Computed properties of Si2SSe3 (C2/m)

This crystal was built from Si2SSe3 (Cm) by rearranging the S and Se atoms into a pattern of space group C2/m.

Structure relaxed by HSE06+D3 in the program VASP. Also run on that structure: HLE17 (VASP). Relaxed separately: r2SCAN+D3(BJ) (our DFT code) and the machine-learned potential PET-MAD-S 1.6+D3(BJ).

Computing times, on virtual CPUs of a shared AMD EPYC server
Method | k-points | One run
HSE06+D3 (VASP) | 3×3×3 | not given
r2SCAN+D3(BJ) (our DFT code) | 5×5×5 | 87 s on 1 CPU
HLE17 (VASP) | 5×5×5 | not given
GLLB-SC (GPAW) | 5×5×5 | not given
HSEsol (VASP) | 3×3×3 | not given
PET-MAD-S 1.6+D3(BJ) | n/a | under 1 s on 1 CPU
One run is the wall time to compute the 12-atom cell from scratch, at fixed geometry with those k-points, plus any analysis of its bands, orbitals and charges, which differs between methods. Semilocal runs correct the energies, forces and stresses of HSE06+D3 (VASP) for a coarse k-mesh, and a single run's time leaves them out.

The formation energy's elemental references include the S8 molecule. HSE06+D3 (VASP): In tests on layered crystals, this functional mostly had a layer's own lattice within 1%, but put the layers 2 to 3% too far apart. HLE17 is the meta-GGA TPSS with its exchange raised by a quarter and its correlation halved, for band gaps. The HSE06+D3 k-mesh is coarse, which can put its gap about 0.05 eV off.

data_Si2SSe3
_symmetry_space_group_name_H-M 'C2/m'
_symmetry_Int_Tables_number 12
_cell_length_a 11.981
_cell_length_b 5.767
_cell_length_c 11.608
_cell_angle_alpha 90
_cell_angle_beta 119.28
_cell_angle_gamma 90
loop_
_atom_site_label
_atom_site_fract_x
_atom_site_fract_y
_atom_site_fract_z
Si1 0.0035 0.2532 0.2497
Se1 0.1181 0 0.4162
Se2 0.8826 0 0.0852
S1 0.3974 0 0.2943
Se3 0.622 0 0.2007

Si has 1 S at 2.13 and 3 Se at 2.27 Å.

Property | Method and value
Band gap (eV) | HSE06+D3 gives 3.20, r2SCAN+D3(BJ) gives 2.29, HLE17 gives 2.68
Formation energy (eV/atom) | r2SCAN+D3(BJ) gives −0.574, PET-MAD-S 1.6+D3(BJ) gives −0.576
Volume per atom (Å³) | HSE06+D3 gives 29.15, r2SCAN+D3(BJ) gives 27.25, PET-MAD-S 1.6+D3(BJ) gives 27.36
Harmonic-mean electron mass (m_e) | r2SCAN+D3(BJ) gives 0.785, HLE17 gives 1.152
Harmonic-mean hole mass (m_e) | r2SCAN+D3(BJ) gives 1.45

GLLB-SC in the program GPAW disagrees on the harmonic-mean hole mass, giving 1.82 m_e. rVV10 in the program VASP disagrees on the formation energy, giving −0.428 eV/atom.

At 0 K, rVV10 in our DFT code finds almost no stiffness against one strain.